Relaxed structures: Fe4Pd3Ni

Films of Fe4Pd3Ni with (010) faces were cut to different thicknesses. Each has the bulk's composition, and bare surfaces. Indices refer to the conventional cell of the ordered crystal (C2/m). The in-plane lattice was held at the bulk's, and all atoms relaxed.

Fe4Pd3Ni (C2/m), spin-polarized, relaxed in PBEsol:
{"group": "C2/m", "cell": {"a": 17.163, "b": 2.712, "c": 4.376, "beta": 95.31}, "sites": [["Fe", "4i", 0.1197, 0.5, 0.1843], ["Fe", "4i", 0.2406, 0, 0.2439], ["Ni", "2a", 0, 0, 0], ["Pd", "2d", 0, 0.5, 0.5], ["Pd", "4i", 0.1339, 0, 0.6953]]}

The (010) surface of Fe4Pd3Ni (C2/m), 4.1 Å film, spin-polarized, relaxed in PBEsol:
24
Lattice="4.3758 -0.0022 0 -1.5768 17.0893 0 0 0 15.7113" pbc="T T F"
Ni -0.788 8.545 6.372
Pd 2.188 -0.001 6.527
Pd 1.035 6.249 6.474
Pd 1.764 10.838 6.474
Fe 0.66 2.035 6.67
Fe 3.157 4.682 6.689
Fe -0.358 12.405 6.689
Fe 2.139 15.053 6.67
Ni 0 0 7.856
Pd 2.876 2.367 7.856
Fe 0.886 4.13 7.856
Fe 3.295 6.821 7.856
Pd 1.4 8.544 7.856
Fe -0.495 10.266 7.856
Fe 1.913 12.957 7.856
Pd -0.077 14.72 7.856
Fe 0.66 2.035 9.042
Fe 3.157 4.682 9.023
Fe -0.358 12.405 9.023
Fe 2.139 15.053 9.042
Pd 2.188 -0.001 9.184
Pd 1.035 6.249 9.237
Pd 1.764 10.838 9.237
Ni -0.788 8.545 9.339

The (010) surface of Fe4Pd3Ni (C2/m), 5.4 Å film, spin-polarized, relaxed in r2SCAN:
32
Lattice="4.4239 0.0103 0 -1.5451 17.2714 0 0 0 17.067" pbc="T T F"
Pd 2.212 0.005 6.397
Fe 0.605 2.037 6.54
Fe 2.274 15.245 6.54
Fe 2.976 4.699 6.593
Pd 0.767 6.37 6.564
Pd 2.111 10.911 6.564
Fe -0.098 12.582 6.593
Ni -0.773 8.636 6.782
Pd 2.835 2.398 7.596
Pd 0.043 14.884 7.596
Ni 0 0 7.759
Fe 0.711 4.195 7.855
Pd 1.439 8.641 7.929
Fe 2.168 13.087 7.855
Fe 3.029 6.617 7.955
Fe -0.15 10.664 7.955
Pd 2.212 0.005 9.138
Fe 0.623 2.029 9.112
Fe 2.256 15.253 9.112
Fe 2.94 4.451 9.212
Fe -0.062 12.831 9.212
Ni -0.773 8.636 9.308
Pd 0.816 6.248 9.471
Pd 2.063 11.034 9.471
Ni 0 0 10.285
Pd 2.884 2.276 10.503
Fe 0.675 3.947 10.474
Fe 3.047 6.609 10.527
Fe -0.168 10.673 10.527
Fe 2.204 13.335 10.474
Pd -0.005 15.006 10.503
Pd 1.439 8.641 10.67

The (010) surface of Fe4Pd3Ni (C2/m), 5.4 Å film, spin-polarized, relaxed in PBEsol:
32
Lattice="4.3758 -0.0022 0 -1.5768 17.0893 0 0 0 17.067" pbc="T T F"
Pd 2.188 -0.001 6.419
Fe 0.589 2.015 6.572
Fe 2.936 4.651 6.648
Pd 0.779 6.279 6.584
Pd 2.02 10.808 6.584
Fe -0.136 12.436 6.648
Fe 2.21 15.072 6.572
Ni -0.788 8.545 6.75
Ni 0 0 7.746
Pd 2.791 2.36 7.655
Pd 0.008 14.727 7.655
Fe 0.684 4.098 7.855
Fe 2.999 6.565 7.945
Pd 1.4 8.544 7.929
Fe -0.2 10.522 7.945
Fe 2.115 12.989 7.855
Pd 2.188 -0.001 9.138
Fe 0.588 1.977 9.122
Fe 2.211 15.11 9.122
Fe 2.904 4.444 9.212
Fe -0.105 12.643 9.212
Ni -0.788 8.545 9.321
Pd 0.796 6.182 9.412
Pd 2.003 10.905 9.412
Ni 0 0 10.317
Fe 0.652 3.891 10.419
Fe 2.147 13.196 10.419
Pd 2.808 2.263 10.483
Fe 2.999 6.528 10.495
Fe -0.199 10.559 10.495
Pd -0.009 14.824 10.483
Pd 1.4 8.544 10.648

The (010) surface of Fe4Pd3Ni (C2/m), 6.8 Å film, spin-polarized, relaxed in r2SCAN:
40
Lattice="4.4239 0.0103 0 -1.5451 17.2714 0 0 0 18.4226" pbc="T T F"
Pd 2.212 0.005 6.503
Pd 0.729 6.323 6.461
Pd 2.15 10.959 6.461
Fe 0.612 2.033 6.634
Fe 3.022 4.604 6.584
Fe -0.143 12.678 6.584
Fe 2.267 15.249 6.634
Ni -0.773 8.636 6.681
Pd 2.846 2.344 7.755
Fe 0.758 4.185 7.836
Fe 2.981 6.597 7.843
Pd 1.439 8.641 7.777
Fe -0.102 10.685 7.843
Fe 2.12 13.096 7.836
Pd 0.033 14.938 7.755
Ni 0 0 7.883
Pd 2.212 0.005 9.211
Fe 0.605 2.07 9.211
Fe 2.977 4.467 9.211
Pd 0.765 6.349 9.211
Ni -0.773 8.636 9.211
Pd 2.114 10.933 9.211
Fe -0.099 12.814 9.211
Fe 2.273 15.212 9.211
Ni 0 0 10.54
Fe 0.758 4.185 10.586
Fe 2.981 6.597 10.58
Pd 1.439 8.641 10.645
Fe -0.102 10.685 10.58
Fe 2.12 13.096 10.586
Pd 2.846 2.344 10.667
Pd 0.033 14.938 10.667
Ni -0.773 8.636 11.741
Fe 0.612 2.033 11.789
Fe 3.022 4.604 11.839
Fe -0.143 12.678 11.839
Fe 2.267 15.249 11.789
Pd 2.212 0.005 11.92
Pd 0.729 6.323 11.961
Pd 2.15 10.959 11.961

The (010) surface of Fe4Pd3Ni (C2/m), 6.8 Å film, spin-polarized, relaxed in PBEsol:
40
Lattice="4.3758 -0.0022 0 -1.5768 17.0893 0 0 0 18.4226" pbc="T T F"
Pd 2.188 -0.001 6.513
Pd 0.713 6.241 6.508
Pd 2.086 10.846 6.508
Fe 0.596 2.018 6.636
Fe 2.907 4.552 6.613
Fe -0.108 12.535 6.613
Fe 2.203 15.07 6.636
Ni -0.788 8.545 6.717
Pd 2.802 2.313 7.778
Fe 0.679 4.092 7.831
Pd 1.4 8.544 7.807
Fe 2.12 12.995 7.831
Pd -0.003 14.774 7.778
Ni 0 0 7.869
Fe 2.921 6.504 7.868
Fe -0.122 10.583 7.868
Pd 2.188 -0.001 9.211
Fe 0.587 2.031 9.211
Fe 2.886 4.416 9.211
Pd 0.723 6.245 9.211
Ni -0.788 8.545 9.211
Pd 2.076 10.842 9.211
Fe -0.087 12.671 9.211
Fe 2.212 15.056 9.211
Ni 0 0 10.554
Pd 2.802 2.313 10.645
Fe 0.679 4.092 10.591
Fe 2.921 6.504 10.555
Pd 1.4 8.544 10.616
Fe -0.122 10.583 10.555
Fe 2.12 12.995 10.591
Pd -0.003 14.774 10.645
Ni -0.788 8.545 11.705
Fe 0.596 2.018 11.786
Fe 2.907 4.552 11.809
Fe -0.108 12.535 11.809
Fe 2.203 15.07 11.786
Pd 2.188 -0.001 11.909
Pd 0.713 6.241 11.914
Pd 2.086 10.846 11.914
